Relaxed structures: RbTl2InBr4

In RbTl2InBr4, every Rb atom was replaced by Na, K or Cs. Each began in the structure of RbTl2InBr4, and the atoms and the lattice relaxed within its symmetry.

NaTl2InBr4 (P2/m), relaxed in PBEsol:
{"group": "P2/m", "cell": {"a": 7.851, "b": 4.504, "c": 7.877, "beta": 109.09}, "sites": [["Br", "2m", 0.2366, 0, 0.759], ["Br", "2n", 0.2297, 0.5, 0.2319], ["In", "1f", 0, 0.5, 0.5], ["Na", "1a", 0, 0, 0], ["Tl", "1e", 0.5, 0.5, 0], ["Tl", "1g", 0.5, 0, 0.5]]}

KTl2InBr4 (P2/m), relaxed in PBEsol:
{"group": "P2/m", "cell": {"a": 8.005, "b": 4.623, "c": 8.02, "beta": 109.39}, "sites": [["Br", "2m", 0.2463, 0, 0.7496], ["Br", "2n", 0.2461, 0.5, 0.2484], ["In", "1f", 0, 0.5, 0.5], ["K", "1a", 0, 0, 0], ["Tl", "1e", 0.5, 0.5, 0], ["Tl", "1g", 0.5, 0, 0.5]]}

CsTl2InBr4 (P2/m), relaxed in PBEsol:
{"group": "P2/m", "cell": {"a": 8.207, "b": 4.739, "c": 8.212, "beta": 109.39}, "sites": [["Br", "2m", 0.2553, 0, 0.7412], ["Br", "2n", 0.2642, 0.5, 0.2666], ["Cs", "1a", 0, 0, 0], ["In", "1f", 0, 0.5, 0.5], ["Tl", "1e", 0.5, 0.5, 0], ["Tl", "1g", 0.5, 0, 0.5]]}

CsTl2InBr4 (P2/m), held on the lattice of RbTl2InBr4, relaxed in r2SCAN:
{"group": "P2/m", "cell": {"a": 8.239, "b": 4.761, "c": 8.24, "beta": 109.45}, "sites": [["Br", "2m", 0.2586, 0, 0.7443], ["Br", "2n", 0.2664, 0.5, 0.2645], ["Cs", "1a", 0, 0, 0], ["In", "1e", 0.5, 0.5, 0], ["Tl", "1f", 0, 0.5, 0.5], ["Tl", "1g", 0.5, 0, 0.5]]}

CsTl2InBr4 (P2/m), held on the lattice of RbTl2InBr4, relaxed in PBEsol:
{"group": "P2/m", "cell": {"a": 8.09, "b": 4.678, "c": 8.1, "beta": 109.43}, "sites": [["Br", "2m", 0.255, 0, 0.7411], ["Br", "2n", 0.264, 0.5, 0.2665], ["Cs", "1a", 0, 0, 0], ["In", "1f", 0, 0.5, 0.5], ["Tl", "1e", 0.5, 0.5, 0], ["Tl", "1g", 0.5, 0, 0.5]]}
